Relaxed structures: Cr23C6

In Cr23C6, one Cr atom in 23 (3-fold site) was replaced by Rh, Er or Lu. All runs used one cell of 29 atoms, in which the atoms and the lattice relaxed.

Rh substituting for Cr (3-fold site) in Cr23C6 (Fm-3m), 1 in 23, relaxed in r2SCAN:
{"group": "R3m", "cell": {"a": 7.44, "c": 18.222}, "sites": [["C", "9b", 0.0387, 0.5194, 0.2409], ["C", "9b", 0.1804, 0.3607, 0.0949], ["Cr", "3a", 0, 0, 0.2424], ["Cr", "3a", 0, 0, 0.6204], ["Cr", "3a", 0, 0, 0.7514], ["Cr", "3a", 0, 0, 0.9976], ["Cr", "9b", 0.015, 0.5075, 0.1279], ["Cr", "9b", 0.1075, 0.5537, 0.5523], ["Cr", "9b", 0.1727, 0.3454, 0.2073], ["Cr", "9b", 0.2207, 0.4414, 0.7799], ["Cr", "18c", 0.0054, 0.3351, 0.3336], ["Rh", "3a", 0, 0, 0.3769]]}

Rh substituting for Cr (3-fold site) in Cr23C6 (Fm-3m), 1 in 23, relaxed in PBEsol:
{"group": "R3m", "cell": {"a": 7.406, "c": 18.133}, "sites": [["C", "9b", 0.0364, 0.5182, 0.2415], ["C", "9b", 0.1796, 0.3592, 0.0937], ["Cr", "3a", 0, 0, 0.2429], ["Cr", "3a", 0, 0, 0.6197], ["Cr", "3a", 0, 0, 0.7516], ["Cr", "3a", 0, 0, 0.9985], ["Cr", "9b", 0.0154, 0.5077, 0.128], ["Cr", "9b", 0.1077, 0.5538, 0.5529], ["Cr", "9b", 0.1742, 0.3484, 0.2066], ["Cr", "9b", 0.2207, 0.4415, 0.78], ["Cr", "18c", 0.0056, 0.3354, 0.3335], ["Rh", "3a", 0, 0, 0.3776]]}

Rh substituting for Cr (3-fold site) in Cr23C6 (Fm-3m), 1 in 23, relaxed in HSE06:
{"group": "R3m", "cell": {"a": 7.375, "c": 18.095}, "sites": [["C", "9b", 0.0302, 0.5151, 0.2368], ["C", "9b", 0.1858, 0.3716, 0.0922], ["Cr", "3a", 0, 0, 0.0049], ["Cr", "3a", 0, 0, 0.2495], ["Cr", "3a", 0, 0, 0.379], ["Cr", "3a", 0, 0, 0.759], ["Cr", "9b", 0.01, 0.505, 0.1248], ["Cr", "9b", 0.1078, 0.5539, 0.5536], ["Cr", "9b", 0.1742, 0.3485, 0.2048], ["Cr", "9b", 0.2198, 0.4396, 0.7832], ["Cr", "18c", 0, 0.338, 0.9998], ["Rh", "3a", 0, 0, 0.6224]]}

Lu substituting for Cr (3-fold site) in Cr23C6 (Fm-3m), 1 in 23, relaxed in r2SCAN:
{"group": "R3m", "cell": {"a": 7.53, "c": 18.29}, "sites": [["C", "9b", 0.0417, 0.5208, 0.238], ["C", "9b", 0.1755, 0.3509, 0.0916], ["Cr", "3a", 0, 0, 0.0136], ["Cr", "3a", 0, 0, 0.2309], ["Cr", "3a", 0, 0, 0.6146], ["Cr", "3a", 0, 0, 0.7521], ["Cr", "9b", 0.0043, 0.5022, 0.1271], ["Cr", "9b", 0.111, 0.5555, 0.5569], ["Cr", "9b", 0.1744, 0.3488, 0.2054], ["Cr", "9b", 0.2167, 0.4335, 0.7838], ["Cr", "18c", 0.0064, 0.3528, 0.3351], ["Lu", "3a", 0, 0, 0.3697]]}

Lu substituting for Cr (3-fold site) in Cr23C6 (Fm-3m), 1 in 23, relaxed in PBEsol:
{"group": "R3m", "cell": {"a": 7.5, "c": 18.149}, "sites": [["C", "9b", 0.0385, 0.5192, 0.2388], ["C", "9b", 0.1744, 0.3487, 0.0915], ["Cr", "3a", 0, 0, 0.0116], ["Cr", "3a", 0, 0, 0.2321], ["Cr", "3a", 0, 0, 0.6148], ["Cr", "3a", 0, 0, 0.7512], ["Cr", "9b", 0.0058, 0.5029, 0.127], ["Cr", "9b", 0.1106, 0.5553, 0.5565], ["Cr", "9b", 0.1759, 0.3518, 0.2054], ["Cr", "9b", 0.2175, 0.435, 0.7834], ["Cr", "18c", 0.0066, 0.3507, 0.335], ["Lu", "3a", 0, 0, 0.3717]]}

Lu substituting for Cr (3-fold site) in Cr23C6 (Fm-3m), 1 in 23, relaxed in HSE06:
{"group": "R3m", "cell": {"a": 7.454, "c": 18.335}, "sites": [["C", "9b", 0.011, 0.5055, 0.244], ["C", "9b", 0.1895, 0.3789, 0.0967], ["Cr", "3a", 0, 0, 0.2454], ["Cr", "3a", 0, 0, 0.3872], ["Cr", "3a", 0, 0, 0.7694], ["Cr", "3a", 0, 0, 0.9794], ["Cr", "9b", 0.0123, 0.5061, 0.1294], ["Cr", "9b", 0.0949, 0.5474, 0.5468], ["Cr", "9b", 0.1672, 0.3343, 0.206], ["Cr", "9b", 0.2222, 0.1111, 0.109], ["Cr", "18c", 0.0232, 0.3378, 0.9988], ["Lu", "3a", 0, 0, 0.6294]]}
